Relaxed structures: MgB2

Biaxial strain was applied to MgB2 in the (11-20) plane. Positive strain is tensile. The atoms and the rest of the lattice relaxed, so that the only stress is the imposed one.

MgB2 (P6/mmm), -0.8% biaxial strain in the (11-20) plane, relaxed in PBEsol (our DFT code):
{"group": "Cmmm", "cell": {"a": 3.071, "b": 5.267, "c": 3.464}, "sites": [["B", "4j", 0, 0.3328, 0.5], ["Mg", "2a", 0, 0, 0]]}

MgB2 (P6/mmm), -0.8% biaxial strain in the (11-20) plane, relaxed in PBE (VASP):
{"group": "Cmmm", "cell": {"a": 3.082, "b": 5.286, "c": 3.484}, "sites": [["B", "4j", 0, 0.3328, 0.5], ["Mg", "2a", 0, 0, 0]]}

MgB2 (P6/mmm), -0.8% biaxial strain in the (11-20) plane, relaxed in r2SCAN (our DFT code):
{"group": "Cmmm", "cell": {"a": 3.074, "b": 5.275, "c": 3.478}, "sites": [["B", "4j", 0, 0.3329, 0.5], ["Mg", "2a", 0, 0, 0]]}

MgB2 (P6/mmm), -1.6% biaxial strain in the (11-20) plane, relaxed in PBEsol (our DFT code):
{"group": "Cmmm", "cell": {"a": 3.076, "b": 5.225, "c": 3.436}, "sites": [["B", "4j", 0, 0.3323, 0.5], ["Mg", "2a", 0, 0, 0]]}

MgB2 (P6/mmm), -1.6% biaxial strain in the (11-20) plane, relaxed in PBE (VASP):
{"group": "Cmmm", "cell": {"a": 3.086, "b": 5.243, "c": 3.456}, "sites": [["B", "4j", 0, 0.3324, 0.5], ["Mg", "2a", 0, 0, 0]]}

MgB2 (P6/mmm), -1.6% biaxial strain in the (11-20) plane, relaxed in r2SCAN (our DFT code):
{"group": "Cmmm", "cell": {"a": 3.078, "b": 5.233, "c": 3.45}, "sites": [["B", "4j", 0, 0.3326, 0.5], ["Mg", "2a", 0, 0, 0]]}

MgB2 (P6/mmm), -2.4% biaxial strain in the (11-20) plane, relaxed in PBEsol (our DFT code):
{"group": "Cmmm", "cell": {"a": 3.08, "b": 5.182, "c": 3.408}, "sites": [["B", "4j", 0, 0.3319, 0.5], ["Mg", "2a", 0, 0, 0]]}

MgB2 (P6/mmm), -2.4% biaxial strain in the (11-20) plane, relaxed in PBE (VASP):
{"group": "Cmmm", "cell": {"a": 3.09, "b": 5.201, "c": 3.428}, "sites": [["B", "4j", 0, 0.332, 0.5], ["Mg", "2a", 0, 0, 0]]}

MgB2 (P6/mmm), -2.4% biaxial strain in the (11-20) plane, relaxed in r2SCAN (our DFT code):
{"group": "Cmmm", "cell": {"a": 3.082, "b": 5.19, "c": 3.422}, "sites": [["B", "4j", 0, 0.3323, 0.5], ["Mg", "2a", 0, 0, 0]]}

MgB2 (P6/mmm), -2.4% biaxial strain in the (11-20) plane, other dimensions held, relaxed in PBEsol (our DFT code):
{"group": "Cmmm", "cell": {"a": 3.066, "b": 5.182, "c": 3.408}, "sites": [["B", "4j", 0, 0.3321, 0.5], ["Mg", "2a", 0, 0, 0]]}

MgB2 (P6/mmm), -2.4% biaxial strain in the (11-20) plane, other dimensions held, relaxed in PBE (VASP):
{"group": "Cmmm", "cell": {"a": 3.076, "b": 5.201, "c": 3.428}, "sites": [["B", "4j", 0, 0.3321, 0.5], ["Mg", "2a", 0, 0, 0]]}

MgB2 (P6/mmm), -2.4% biaxial strain in the (11-20) plane, other dimensions held, relaxed in r2SCAN (our DFT code):
{"group": "Cmmm", "cell": {"a": 3.07, "b": 5.19, "c": 3.422}, "sites": [["B", "4j", 0, 0.3324, 0.5], ["Mg", "2a", 0, 0, 0]]}
